Relaxed structures: CsPbCl3

The crystal structure of CsPbCl3 was changed from Pm-3m to I4/mcm or Amm2. The composition was held, and the atoms and the lattice relaxed within each structure's symmetry.

CsPbCl3 (I4/mcm), relaxed in PBE (Quantum ESPRESSO):
{"group": "I4/mcm", "cell": {"a": 7.959, "c": 11.585}, "sites": [["Cl", "4a", 0, 0, 0.25], ["Cl", "8h", 0.1911, 0.3089, 0.5], ["Cs", "4b", 0, 0.5, 0.25], ["Pb", "4c", 0, 0, 0]]}
